Relaxed structures: Sc3Sn

Films of Sc3Sn with (111) faces were cut to different thicknesses. Each has the bulk's composition, and bare surfaces. The in-plane lattice was held at the bulk's, and all atoms relaxed.

The (111) surface of Sc3Sn (Pm-3m), 5.1 Å film, relaxed in PBEsol (GPAW):
8
Lattice="6.2808 0 0 -3.1404 5.4393 0 0 0 15.5669" pbc="T T F"
Sc 0 1.821 6.48
Sc -1.563 4.529 6.48
Sc 1.563 4.529 6.48
Sn 3.14 1.813 6.577
Sn 0 3.626 8.99
Sc 1.577 0.911 9.087
Sc 4.704 0.911 9.087
Sc 3.14 3.618 9.087

The (111) surface of Sc3Sn (Pm-3m), 7.7 Å film, relaxed in PBEsol (GPAW):
12
Lattice="6.2808 0 0 -3.1404 5.4393 0 0 0 18.1338" pbc="T T F"
Sc 0 1.824 6.478
Sn 3.14 1.813 6.523
Sc -1.561 4.527 6.478
Sc 1.561 4.527 6.478
Sc 1.57 0.907 9.067
Sc 4.711 0.907 9.067
Sn 0 3.626 9.067
Sc 3.14 3.626 9.067
Sn 0 0 11.61
Sc -1.561 2.725 11.656
Sc 1.561 2.725 11.656
Sc 0 5.429 11.656

The (111) surface of Sc3Sn (Pm-3m), 10.3 Å film, relaxed in PBEsol (GPAW):
16
Lattice="6.2808 0 0 -3.1404 5.4393 0 0 0 20.7007" pbc="T T F"
Sc 0 1.826 6.486
Sn 3.14 1.813 6.507
Sc -1.559 4.526 6.486
Sc 1.559 4.526 6.486
Sn 0 3.626 9.033
Sc 1.568 0.905 9.057
Sc 4.713 0.905 9.057
Sc 3.14 3.629 9.057
Sc -1.568 2.721 11.643
Sc 1.568 2.721 11.643
Sc 0 5.437 11.643
Sn 0 0 11.668
Sc 0 1.8 14.215
Sn 3.14 1.813 14.194
Sc -1.582 4.539 14.215
Sc 1.582 4.539 14.215
